Relaxed structures: IrRhCu6

In IrRhCu6, every Ir atom was replaced by Al or Pt. Each began in the structure of IrRhCu6, and the atoms and the lattice relaxed within its symmetry.

AlRhCu6 (P-6m2), relaxed in PBE (VASP):
{"group": "P-6m2", "cell": {"a": 5.233, "c": 4.249}, "sites": [["Al", "1c", "1/3", "2/3", 0], ["Cu", "3j", 0.336, 0.168, 0], ["Cu", "3k", 0.5013, 0.0026, 0.5], ["Rh", "1b", 0, 0, 0.5]]}

AlRhCu6 (P-6m2), relaxed in r2SCAN (our DFT code):
{"group": "P-6m2", "cell": {"a": 5.166, "c": 4.189}, "sites": [["Al", "1c", "1/3", "2/3", 0], ["Cu", "3j", 0.337, 0.1685, 0], ["Cu", "3k", 0.5017, 0.0033, 0.5], ["Rh", "1b", 0, 0, 0.5]]}

PtRhCu6 (P-6m2), relaxed in PBEsol (our DFT code):
{"group": "P-6m2", "cell": {"a": 5.177, "c": 4.192}, "sites": [["Cu", "3j", 0.3363, 0.1681, 0], ["Cu", "3k", 0.5039, 0.0077, 0.5], ["Pt", "1c", "1/3", "2/3", 0], ["Rh", "1b", 0, 0, 0.5]]}

PtRhCu6 (P-6m2), relaxed in PBE (VASP):
{"group": "P-6m2", "cell": {"a": 5.268, "c": 4.266}, "sites": [["Cu", "3j", 0.3355, 0.1677, 0], ["Cu", "3k", 0.5034, 0.0069, 0.5], ["Pt", "1c", "1/3", "2/3", 0], ["Rh", "1b", 0, 0, 0.5]]}

PtRhCu6 (P-6m2), relaxed in PW91 (SIESTA):
{"group": "P-6m2", "cell": {"a": 5.255, "c": 4.257}, "sites": [["Cu", "3j", 0.3359, 0.1679, 0], ["Cu", "3k", 0.5034, 0.0068, 0.5], ["Pt", "1c", "1/3", "2/3", 0], ["Rh", "1b", 0, 0, 0.5]]}
